Relaxed structures: V2Co2Au

Films of V2Co2Au with (100) faces were cut to different thicknesses. Each has the bulk's composition, and bare surfaces. Indices refer to the conventional cell of the ordered crystal (P4/mbm). The in-plane lattice was held at the bulk's, and all atoms relaxed.

The (100) surface of V2Co2Au (P4/mbm), 6.8 Å film, spin-polarized, relaxed in PBEsol:
10
Lattice="6.789 0 0 0 2.6928 0 0 0 18.6487" pbc="T T F"
V 4.508 0 6.665
Co 2.552 1.346 6.763
Au 6.779 1.346 7.576
Co 4.263 1.346 8.545
V 2.267 0 8.692
V 5.661 0 9.957
Co 0.868 1.346 10.104
Au 3.384 1.346 11.072
Co 5.946 1.346 11.886
V 1.113 0 11.984

The (100) surface of V2Co2Au (P4/mbm), 10.2 Å film, relaxed in PBEsol:
15
Lattice="6.789 0 0 0 2.6928 0 0 0 22.0476" pbc="T T F"
V 4.464 0 6.682
Co 2.556 1.346 6.762
Au 6.761 1.346 7.572
Co 4.232 1.346 8.527
V 2.212 0 8.719
V 5.684 0 9.905
Co 0.875 1.346 10.139
Au 3.394 1.346 11.024
Co 5.914 1.346 11.909
V 1.105 0 12.142
V 4.577 0 13.329
Co 2.557 1.346 13.521
Au 0.028 1.346 14.476
Co 4.233 1.346 15.286
V 2.324 0 15.366

The (100) surface of V2Co2Au (P4/mbm), 13.6 Å film, relaxed in PBEsol:
20
Lattice="6.789 0 0 0 2.6928 0 0 0 25.4466" pbc="T T F"
V 4.472 0 6.681
Co 2.571 1.346 6.761
Au 6.771 1.346 7.573
Co 4.243 1.346 8.528
V 2.217 0 8.719
V 5.702 0 9.906
Co 0.889 1.346 10.149
Au 3.407 1.346 11.019
Co 5.928 1.346 11.905
V 1.139 0 12.16
V 4.534 0 13.287
Co 2.534 1.346 13.542
Au 0.012 1.346 14.427
Co 4.284 1.346 15.297
V 2.308 0 15.541
V 5.612 0 16.727
Co 0.848 1.346 16.919
Au 3.377 1.346 17.874
Co 5.965 1.346 18.686
V 1.077 0 18.766
